Relaxed structures: PtAg3Cu4

Biaxial strain was applied to PtAg3Cu4 in the (010) plane. Positive strain is tensile. Indices refer to the conventional cell of the ordered crystal (Pmm2). On the tetragonal axes of the simpler crystal in which Cu and Ag aren't told apart, (010) is of the type {100}. The atoms and the rest of the lattice relaxed, so that the only stress is the imposed one.

PtAg3Cu4 (Pmm2), -0.75% biaxial strain in the (010) plane, relaxed in r2SCAN (VASP):
{"group": "Pmm2", "cell": {"a": 3.82, "b": 4.01, "c": 7.368}, "sites": [["Ag", "1b", 0, 0.5, 0.2381], ["Ag", "1c", 0.5, 0, 0.7605], ["Ag", "1d", 0.5, 0.5, 0.5093], ["Cu", "1a", 0, 0, 0.4972], ["Cu", "1a", 0, 0, 0.9972], ["Cu", "1b", 0, 0.5, 0.7677], ["Cu", "1d", 0.5, 0.5, 0.9945], ["Pt", "1c", 0.5, 0, 0.2357]]}

PtAg3Cu4 (Pmm2), -0.75% biaxial strain in the (010) plane, relaxed in PBEsol (VASP):
{"group": "Pmm2", "cell": {"a": 3.79, "b": 3.967, "c": 7.33}, "sites": [["Ag", "1b", 0, 0.5, 0.2388], ["Ag", "1c", 0.5, 0, 0.76], ["Ag", "1d", 0.5, 0.5, 0.5086], ["Cu", "1a", 0, 0, 0.4983], ["Cu", "1a", 0, 0, 0.9971], ["Cu", "1b", 0, 0.5, 0.7657], ["Cu", "1d", 0.5, 0.5, 0.9947], ["Pt", "1c", 0.5, 0, 0.2368]]}

PtAg3Cu4 (Pmm2), +0.75% biaxial strain in the (010) plane, relaxed in r2SCAN (VASP):
{"group": "Pmm2", "cell": {"a": 3.878, "b": 3.934, "c": 7.479}, "sites": [["Ag", "1b", 0, 0.5, 0.2392], ["Ag", "1c", 0.5, 0, 0.7616], ["Ag", "1d", 0.5, 0.5, 0.5076], ["Cu", "1a", 0, 0, 0.4982], ["Cu", "1a", 0, 0, 0.9969], ["Cu", "1b", 0, 0.5, 0.7665], ["Cu", "1d", 0.5, 0.5, 0.9961], ["Pt", "1c", 0.5, 0, 0.234]]}

PtAg3Cu4 (Pmm2), +0.75% biaxial strain in the (010) plane, relaxed in PBEsol (VASP):
{"group": "Pmm2", "cell": {"a": 3.847, "b": 3.891, "c": 7.44}, "sites": [["Ag", "1b", 0, 0.5, 0.2399], ["Ag", "1c", 0.5, 0, 0.7611], ["Ag", "1d", 0.5, 0.5, 0.5072], ["Cu", "1a", 0, 0, 0.4989], ["Cu", "1a", 0, 0, 0.9968], ["Cu", "1b", 0, 0.5, 0.7646], ["Cu", "1d", 0.5, 0.5, 0.9962], ["Pt", "1c", 0.5, 0, 0.2354]]}

PtAg3Cu4 (Pmm2), +1.5% biaxial strain in the (010) plane, relaxed in r2SCAN (VASP):
{"group": "Pmm2", "cell": {"a": 3.891, "b": 3.907, "c": 7.535}, "sites": [["Ag", "1b", 0, 0.5, 0.2379], ["Ag", "1c", 0.5, 0, 0.7601], ["Ag", "1d", 0.5, 0.5, 0.4931], ["Cu", "1a", 0, 0, 0.0034], ["Cu", "1a", 0, 0, 0.5012], ["Cu", "1c", 0.5, 0, 0.2342], ["Cu", "1d", 0.5, 0.5, 0.0032], ["Pt", "1b", 0, 0.5, 0.7669]]}

PtAg3Cu4 (Pmm2), +1.5% biaxial strain in the (010) plane, relaxed in PBEsol (VASP):
{"group": "Pmm2", "cell": {"a": 3.848, "b": 3.876, "c": 7.496}, "sites": [["Ag", "1b", 0, 0.5, 0.2384], ["Ag", "1c", 0.5, 0, 0.7595], ["Ag", "1d", 0.5, 0.5, 0.4935], ["Cu", "1a", 0, 0, 0.0033], ["Cu", "1a", 0, 0, 0.5005], ["Cu", "1c", 0.5, 0, 0.2362], ["Cu", "1d", 0.5, 0.5, 0.0032], ["Pt", "1b", 0, 0.5, 0.7653]]}

PtAg3Cu4 (Pmm2), +1.5% biaxial strain in the (010) plane, other dimensions held, relaxed in r2SCAN (VASP):
{"group": "Pmm2", "cell": {"a": 3.907, "b": 3.973, "c": 7.535}, "sites": [["Ag", "1b", 0, 0.5, 0.2391], ["Ag", "1c", 0.5, 0, 0.7618], ["Ag", "1d", 0.5, 0.5, 0.5076], ["Cu", "1a", 0, 0, 0.496], ["Cu", "1a", 0, 0, 0.9978], ["Cu", "1b", 0, 0.5, 0.7674], ["Cu", "1d", 0.5, 0.5, 0.9968], ["Pt", "1c", 0.5, 0, 0.2335]]}

PtAg3Cu4 (Pmm2), +1.5% biaxial strain in the (010) plane, other dimensions held, relaxed in PBEsol (VASP):
{"group": "Pmm2", "cell": {"a": 3.876, "b": 3.929, "c": 7.496}, "sites": [["Ag", "1b", 0, 0.5, 0.2398], ["Ag", "1c", 0.5, 0, 0.7612], ["Ag", "1d", 0.5, 0.5, 0.507], ["Cu", "1a", 0, 0, 0.4973], ["Cu", "1a", 0, 0, 0.9977], ["Cu", "1b", 0, 0.5, 0.7653], ["Cu", "1d", 0.5, 0.5, 0.9969], ["Pt", "1c", 0.5, 0, 0.235]]}
